Computed properties of MgHfRhGa (F-43m)

The starting structure is a calculated one from the Alexandria database (agm001363586).

How was it computed?
We optimised the atoms and lattice with plane-wave r2SCAN in our DFT code, keeping the symmetry. For comparison we relaxed it with the hybrid HSE06 (our DFT code) and PBEsol (our DFT code).

Computing times, on virtual CPUs of a shared Intel Xeon server
Method | k-points | One run
r2SCAN (our DFT code) | 9×9×9 | 85 s on 1 CPU
r2SCAN (VASP) | 9×9×9 | not given
PBEsol (our DFT code) | 9×9×9 | 28 s on 1 CPU
revTPSS (VASP) | 9×9×9 | not given
r2SCAN-L (VASP) | 9×9×9 | not given
N12-SX (VASP) | 8×8×8 | not given
HSE06 (our DFT code) | 7×7×7 | 2.3 min on 2 CPUs
RPA@r2SCAN (VASP) | n/a | not given
PBEsol+DMFT (w2dynamics) | 16×16×16 | not given
One run is the wall time to compute the 4-atom cell from scratch, at fixed geometry with those k-points, plus any analysis of its bands, orbitals and charges, which differs between methods. N12-SX (VASP) takes its exact exchange from every second k-point along each axis. The RPA's time for a cell covers about twenty starts of its program, on the primitive cell and several k-meshes, which count as one run. DMFT's k-points and times are for primitive cells, which can have fewer atoms, and one run covers its bands and all the iterations of its loop.

HSE06 tends to make a metal's bands too wide and its moments too large, so a GGA is often nearer to measurement. The density of states is a broadened average over interpolated bands, and can be 20% or more from the value at the Fermi level itself.

Where are the atoms?
The crystal is cubic (F-43m). Its primitive cell in POSCAR format:
MgHfRhGa
1.0
0 3.2209 3.2209
3.2209 0 3.2209
3.2209 3.2209 0
Mg Ga Rh Hf
1 1 1 1
Direct
0 0 0
0.25 0.25 0.25
0.75 0.75 0.75
0.5 0.5 0.5

What does the calculation predict?
Formation energy (eV/atom): r2SCAN gives −0.562, HSE06 gives −0.613, PBEsol gives −0.524
Volume per atom (Å³): r2SCAN gives 16.71, HSE06 gives 16.75, PBEsol gives 16.47
Bulk modulus (GPa): HSE06 gives 128, PBEsol gives 130
Density of states at E_F (states/eV per atom): r2SCAN gives 0.47, HSE06 gives 0.41, PBEsol gives 0.50
Shear modulus (GPa): HSE06 gives 42, PBEsol gives 42
Debye temperature from elasticity (K): HSE06 gives 279, PBEsol gives 277

It has no band gap in r2SCAN, and the states at the Fermi level are mainly Hf d and Rh d. It has none in N12-SX or HSE06 either. Local-orbital vdW-DF2 in the program SIESTA disagrees on the volume per atom, giving 18.19 Å³. Dynamical mean-field theory (PBEsol+DMFT in w2dynamics; U = 4.5 eV and J = 0.67 eV on Rh d) describes the paramagnet at 600 K. Such results depend on U and J. The paramagnet is a Fermi liquid. It has a mass enhancement of 1.1 and no large unscreened d moment.

What is known of its stability?
At 0 K, r2SCAN finds no imaginary vibration at the zone centre, though the machine-learned potential SevenNet-l3i5 finds a vibration that is very soft or unstable. The RPA's numerical error is about 5 meV per atom in a crystal with a clear gap and 15 in one without, or at times three times that, so it doesn't resolve smaller differences. In RPA@r2SCAN (VASP), at the r2SCAN geometry, this crystal's formation energy from the elements is −0.512 eV/atom.